Cs2SrSn2SeS3 (Cm)

Cs2SrSn2SeS3 was derived from Cs2SrSn2Se4 (C2/m) by replacing 75% of the Se by S in an ordered pattern.

We optimised the atoms and lattice with plane-wave HSE06 in our DFT code, keeping the symmetry. For comparison we relaxed it with r2SCAN (our DFT code) and the machine-learned potential PET-MAD-S 1.6.

Computing times, on virtual CPUs of a shared AMD EPYC server
Method | k-points | One run
HSE06 (our DFT code) | 4×2×4 | 78 s on 2 CPUs
r2SCAN (our DFT code) | 6×3×6 | 1.9 min on 1 CPU
SCAN (VASP) | 6×3×6 | not given
PET-MAD-S 1.6 | n/a | under 1 s on 1 CPU
One run is the wall time to compute the 9-atom cell from scratch, at fixed geometry with those k-points, plus any analysis of its bands, orbitals and charges, which differs between methods. Semilocal runs correct the energies, forces and stresses of HSE06 (our DFT code) for a coarse k-mesh, and a single run's time leaves them out.

The formation energy's elemental references include the S8 molecule. The HSE06 k-mesh is coarse, which can put its gap about 0.05 eV off.

The crystal is monoclinic (Cm). Its primitive cell in JSON:
{"lattice_angstrom": [[0.0, 4.1981, 0.0], [-4.128, 0.0, 7.8362], [9.1944, -2.0991, 0.0346]], "species": ["S", "S", "S", "Se", "Sr", "Sn", "Sn", "Cs", "Cs"], "fractional": [[0.179, 0.2267, 0.3579], [0.4564, 0.1916, 0.9128], [0.5457, 0.8109, 0.0913], [0.815, 0.7617, 0.6301], [0.0012, 0.0007, 0.0025], [0.3111, 0.9629, 0.6221], [0.6882, 0.0508, 0.3763], [0.1198, 0.5458, 0.2397], [0.8837, 0.4489, 0.7673]]}

Band gap (eV): HSE06 gives 1.38, r2SCAN gives 1.15
Formation energy (eV/atom): HSE06 gives −1.179, r2SCAN gives −1.289, PET-MAD-S 1.6 gives −1.292
Volume per atom (Å³): HSE06 gives 33.67, r2SCAN gives 33.34, PET-MAD-S 1.6 gives 33.39
Bulk modulus (GPa): PET-MAD-S 1.6 gives 21
Harmonic-mean electron mass (m_e): r2SCAN gives 0.416

In HSE06 the gap is indirect. LDA in the program GPAW disagrees on the band gap, giving 0.80 eV.

At 0 K, HSE06 finds no imaginary vibration at the zone centre.